Relaxed structures: Bi3Te2Se

In Bi3Te2Se, one Bi atom in 18 (site 2 of 3) was replaced by Mo, In or Sb. All runs used one cell of 36 atoms, in which the atoms and the lattice relaxed.

Bi3Te2Se (P-3m1), relaxed in r2SCAN+rVV10 (our DFT code):
{"group": "P-3m1", "cell": {"a": 4.345, "c": 24.436}, "sites": [["Bi", "2c", 0, 0, 0.1329], ["Bi", "2d", "1/3", "2/3", 0.4654], ["Bi", "2d", "1/3", "2/3", 0.7181], ["Se", "2d", "1/3", "2/3", 0.2078], ["Te", "2c", 0, 0, 0.3535], ["Te", "2d", "1/3", "2/3", 0.938]]}

Bi3Te2Se (P-3m1), relaxed in rVV10 (our DFT code):
{"group": "P-3m1", "cell": {"a": 4.44, "c": 24.263}, "sites": [["Bi", "2c", 0, 0, 0.1304], ["Bi", "2d", "1/3", "2/3", 0.4645], ["Bi", "2d", "1/3", "2/3", 0.7175], ["Se", "2d", "1/3", "2/3", 0.2069], ["Te", "2c", 0, 0, 0.3556], ["Te", "2d", "1/3", "2/3", 0.942]]}

Bi3Te2Se (P-3m1), relaxed in LDA (CP2K):
{"group": "P-3m1", "cell": {"a": 4.32, "c": 23.449}, "sites": [["Bi", "2c", 0, 0, 0.1309], ["Bi", "2d", "1/3", "2/3", 0.2825], ["Bi", "2d", "1/3", "2/3", 0.5356], ["Se", "2d", "1/3", "2/3", 0.7929], ["Te", "2c", 0, 0, 0.357], ["Te", "2d", "1/3", "2/3", 0.0569]]}

Mo substituting for Bi (site 2 of 3) in Bi3Te2Se (P-3m1), 1 in 18, spin-polarized, relaxed in r2SCAN+rVV10 (our DFT code):
{"group": "P31m", "cell": {"a": 7.492, "c": 24.333}, "sites": [["Bi", "1a", 0, 0, 0.5311], ["Bi", "2b", "1/3", "2/3", 0.2842], ["Bi", "2b", "1/3", "2/3", 0.5324], ["Bi", "3c", 0, 0.3335, 0.7175], ["Bi", "3c", 0, 0.335, 0.4623], ["Bi", "3c", 0, 0.6668, 0.8677], ["Bi", "3c", 0, 0.668, 0.1358], ["Mo", "1a", 0, 0, 0.2765], ["Se", "1a", 0, 0, 0.7928], ["Se", "2b", "1/3", "2/3", 0.7927], ["Se", "3c", 0, 0.2982, 0.214], ["Te", "1a", 0, 0, 0.0653], ["Te", "2b", "1/3", "2/3", 0.0641], ["Te", "3c", 0, 0.333, 0.9394], ["Te", "3c", 0, 0.6666, 0.6455], ["Te", "3c", 0, 0.6953, 0.347]]}

Mo substituting for Bi (site 2 of 3) in Bi3Te2Se (P-3m1), 1 in 18, spin-polarized, relaxed in rVV10 (our DFT code):
{"group": "P31m", "cell": {"a": 7.658, "c": 24.112}, "sites": [["Bi", "1a", 0, 0, 0.532], ["Bi", "2b", "1/3", "2/3", 0.285], ["Bi", "2b", "1/3", "2/3", 0.5331], ["Bi", "3c", 0, 0.3335, 0.7165], ["Bi", "3c", 0, 0.3348, 0.4613], ["Bi", "3c", 0, 0.6669, 0.8701], ["Bi", "3c", 0, 0.6684, 0.1334], ["Mo", "1a", 0, 0, 0.2774], ["Se", "1a", 0, 0, 0.7935], ["Se", "2b", "1/3", "2/3", 0.7935], ["Se", "3c", 0, 0.296, 0.2143], ["Te", "1a", 0, 0, 0.061], ["Te", "2b", "1/3", "2/3", 0.0604], ["Te", "3c", 0, 0.333, 0.9435], ["Te", "3c", 0, 0.6667, 0.6427], ["Te", "3c", 0, 0.6974, 0.3489]]}

Mo substituting for Bi (site 2 of 3) in Bi3Te2Se (P-3m1), 1 in 18, spin-polarized, relaxed in LDA (CP2K) (doubtful):
{"group": "P31m", "cell": {"a": 7.472, "c": 23.087}, "sites": [["Bi", "1a", 0, 0, 0.5303], ["Bi", "2b", "1/3", "2/3", 0.2835], ["Bi", "2b", "1/3", "2/3", 0.532], ["Bi", "3c", 0, 0.3335, 0.7163], ["Bi", "3c", 0, 0.3356, 0.4594], ["Bi", "3c", 0, 0.6667, 0.1355], ["Bi", "3c", 0, 0.6668, 0.8703], ["Mo", "1a", 0, 0, 0.2781], ["Se", "1a", 0, 0, 0.7937], ["Se", "2b", "1/3", "2/3", 0.7938], ["Se", "3c", 0, 0.2905, 0.2173], ["Te", "1a", 0, 0, 0.0617], ["Te", "2b", "1/3", "2/3", 0.0603], ["Te", "3c", 0, 0.3334, 0.9459], ["Te", "3c", 0, 0.6666, 0.6408], ["Te", "3c", 0, 0.7047, 0.3468]]}

In substituting for Bi (site 2 of 3) in Bi3Te2Se (P-3m1), 1 in 18, relaxed in r2SCAN+rVV10 (our DFT code):
{"group": "P31m", "cell": {"a": 7.504, "c": 24.403}, "sites": [["Bi", "1a", 0, 0, 0.5318], ["Bi", "2b", "1/3", "2/3", 0.2836], ["Bi", "2b", "1/3", "2/3", 0.5338], ["Bi", "3c", 0, 0.3334, 0.7181], ["Bi", "3c", 0, 0.3365, 0.4637], ["Bi", "3c", 0, 0.6663, 0.1341], ["Bi", "3c", 0, 0.6667, 0.8676], ["In", "1a", 0, 0, 0.2788], ["Se", "1a", 0, 0, 0.7926], ["Se", "2b", "1/3", "2/3", 0.7927], ["Se", "3c", 0, 0.3147, 0.2101], ["Te", "1a", 0, 0, 0.0635], ["Te", "2b", "1/3", "2/3", 0.0625], ["Te", "3c", 0, 0.3332, 0.9389], ["Te", "3c", 0, 0.6669, 0.6463], ["Te", "3c", 0, 0.6773, 0.3505]]}

In substituting for Bi (site 2 of 3) in Bi3Te2Se (P-3m1), 1 in 18, relaxed in rVV10 (our DFT code):
{"group": "P31m", "cell": {"a": 7.667, "c": 24.261}, "sites": [["Bi", "1a", 0, 0, 0.5321], ["Bi", "2b", "1/3", "2/3", 0.2842], ["Bi", "2b", "1/3", "2/3", 0.5351], ["Bi", "3c", 0, 0.3334, 0.7172], ["Bi", "3c", 0, 0.3381, 0.463], ["Bi", "3c", 0, 0.6659, 0.1318], ["Bi", "3c", 0, 0.6666, 0.87], ["In", "1a", 0, 0, 0.2811], ["Se", "1a", 0, 0, 0.7928], ["Se", "2b", "1/3", "2/3", 0.793], ["Se", "3c", 0, 0.321, 0.2086], ["Te", "1a", 0, 0, 0.0592], ["Te", "2b", "1/3", "2/3", 0.0587], ["Te", "3c", 0, 0.3331, 0.9427], ["Te", "3c", 0, 0.6675, 0.6437], ["Te", "3c", 0, 0.6732, 0.3539]]}

In substituting for Bi (site 2 of 3) in Bi3Te2Se (P-3m1), 1 in 18, relaxed in LDA (CP2K):
{"group": "P31m", "cell": {"a": 7.464, "c": 23.399}, "sites": [["Bi", "1a", 0, 0, 0.5332], ["Bi", "2b", "1/3", "2/3", 0.2841], ["Bi", "2b", "1/3", "2/3", 0.5348], ["Bi", "3c", 0, 0.3334, 0.717], ["Bi", "3c", 0, 0.3359, 0.4628], ["Bi", "3c", 0, 0.6656, 0.1324], ["Bi", "3c", 0, 0.6668, 0.8694], ["In", "1a", 0, 0, 0.2808], ["Se", "1a", 0, 0, 0.7929], ["Se", "2b", "1/3", "2/3", 0.793], ["Se", "3c", 0, 0.3161, 0.2097], ["Te", "1a", 0, 0, 0.0587], ["Te", "2b", "1/3", "2/3", 0.0576], ["Te", "3c", 0, 0.333, 0.9438], ["Te", "3c", 0, 0.6671, 0.6421], ["Te", "3c", 0, 0.6762, 0.3545]]}

Sb substituting for Bi (site 2 of 3) in Bi3Te2Se (P-3m1), 1 in 18, relaxed in r2SCAN+rVV10 (our DFT code):
{"group": "P31m", "cell": {"a": 7.514, "c": 24.434}, "sites": [["Bi", "1a", 0, 0, 0.5325], ["Bi", "2b", "1/3", "2/3", 0.2807], ["Bi", "2b", "1/3", "2/3", 0.5343], ["Bi", "3c", 0, 0.3334, 0.7181], ["Bi", "3c", 0, 0.3361, 0.4644], ["Bi", "3c", 0, 0.6664, 0.1338], ["Bi", "3c", 0, 0.6666, 0.8674], ["Sb", "1a", 0, 0, 0.2839], ["Se", "1a", 0, 0, 0.7923], ["Se", "2b", "1/3", "2/3", 0.7923], ["Se", "3c", 0, 0.3349, 0.2085], ["Te", "1a", 0, 0, 0.0625], ["Te", "2b", "1/3", "2/3", 0.0627], ["Te", "3c", 0, 0.3334, 0.9385], ["Te", "3c", 0, 0.6668, 0.6465], ["Te", "3c", 0, 0.6751, 0.3523]]}

Sb substituting for Bi (site 2 of 3) in Bi3Te2Se (P-3m1), 1 in 18, relaxed in rVV10 (our DFT code):
{"group": "P31m", "cell": {"a": 7.679, "c": 24.25}, "sites": [["Bi", "1a", 0, 0, 0.5338], ["Bi", "2b", "1/3", "2/3", 0.2817], ["Bi", "2b", "1/3", "2/3", 0.5353], ["Bi", "3c", 0, 0.3335, 0.7173], ["Bi", "3c", 0, 0.3356, 0.4637], ["Bi", "3c", 0, 0.6662, 0.1313], ["Bi", "3c", 0, 0.6667, 0.8698], ["Sb", "1a", 0, 0, 0.2845], ["Se", "1a", 0, 0, 0.793], ["Se", "2b", "1/3", "2/3", 0.793], ["Se", "3c", 0, 0.3339, 0.2077], ["Te", "1a", 0, 0, 0.0586], ["Te", "2b", "1/3", "2/3", 0.0586], ["Te", "3c", 0, 0.3334, 0.9424], ["Te", "3c", 0, 0.6669, 0.644], ["Te", "3c", 0, 0.6739, 0.3548]]}

Sb substituting for Bi (site 2 of 3) in Bi3Te2Se (P-3m1), 1 in 18, relaxed in LDA (CP2K):
{"group": "P31m", "cell": {"a": 7.472, "c": 23.427}, "sites": [["Bi", "1a", 0, 0, 0.5339], ["Bi", "2b", "1/3", "2/3", 0.2822], ["Bi", "2b", "1/3", "2/3", 0.5352], ["Bi", "3c", 0, 0.3334, 0.7173], ["Bi", "3c", 0, 0.3354, 0.4633], ["Bi", "3c", 0, 0.6658, 0.1318], ["Bi", "3c", 0, 0.6666, 0.8694], ["Sb", "1a", 0, 0, 0.2829], ["Se", "1a", 0, 0, 0.7929], ["Se", "2b", "1/3", "2/3", 0.7929], ["Se", "3c", 0, 0.3311, 0.2081], ["Te", "1a", 0, 0, 0.0578], ["Te", "2b", "1/3", "2/3", 0.0575], ["Te", "3c", 0, 0.3333, 0.9436], ["Te", "3c", 0, 0.6668, 0.6426], ["Te", "3c", 0, 0.6737, 0.3561]]}
